Relaxed structures: NpIrSn

Films of NpIrSn with (10-10) faces were cut to different thicknesses. Each has the bulk's composition, and bare surfaces. Indices refer to the conventional cell of the ordered crystal (P-62m). The in-plane lattice was held at the bulk's, and all atoms relaxed.

The (10-10) surface of NpIrSn (P-62m), 6.3 Å film, spin-polarized, relaxed in PBEsol:
9
Lattice="7.2947 0 0 0 3.9794 0 0 0 18.2319" pbc="T T F"
Np 5.381 1.99 6.676
Sn 2.704 0 7.189
Ir 7.232 0 7.301
Sn 5.289 0 9.116
Np 0.68 1.99 9.116
Ir 3.518 1.99 9.116
Ir 7.232 0 10.931
Sn 2.704 0 11.043
Np 5.381 1.99 11.556

The (10-10) surface of NpIrSn (P-62m), 12.6 Å film, spin-polarized, relaxed in PBEsol:
18
Lattice="7.2947 0 0 0 3.9794 0 0 0 24.5497" pbc="T T F"
Np 5.377 1.99 6.746
Sn 2.729 0 7.146
Ir 7.255 0 7.317
Ir 3.581 1.99 9.014
Np 0.641 1.99 9.117
Sn 5.411 0 9.243
Sn 2.702 0 10.656
Ir 7.287 0 11.26
Np 5.138 1.99 11.79
Np 1.491 1.99 12.76
Ir 3.64 0 13.289
Sn 6.349 0 13.894
Sn 1.763 0 15.306
Np 4.289 1.99 15.432
Ir 7.229 1.99 15.536
Ir 3.607 0 17.233
Sn 6.377 0 17.404
Np 1.729 1.99 17.803

The (10-10) surface of NpIrSn (P-62m), 19.0 Å film, spin-polarized, relaxed in PBEsol:
27
Lattice="7.2947 0 0 0 3.9794 0 0 0 30.8675" pbc="T T F"
Np 5.383 1.99 6.744
Sn 2.735 0 7.148
Ir 7.261 0 7.316
Ir 3.587 1.99 9.021
Np 0.646 1.99 9.121
Sn 5.416 0 9.238
Sn 2.705 0 10.669
Ir 0.006 0 11.243
Np 5.126 1.99 11.768
Np 1.511 1.99 12.799
Ir 3.629 0 13.317
Sn 6.358 0 13.834
Sn 1.846 0 15.434
Np 4.26 1.99 15.434
Ir 7.29 1.99 15.434
Sn 6.358 0 17.033
Ir 3.629 0 17.55
Np 1.511 1.99 18.069
Np 5.126 1.99 19.099
Ir 0.006 0 19.624
Sn 2.705 0 20.199
Sn 5.416 0 21.629
Np 0.646 1.99 21.747
Ir 3.587 1.99 21.847
Ir 7.261 0 23.551
Sn 2.735 0 23.719
Np 5.383 1.99 24.123
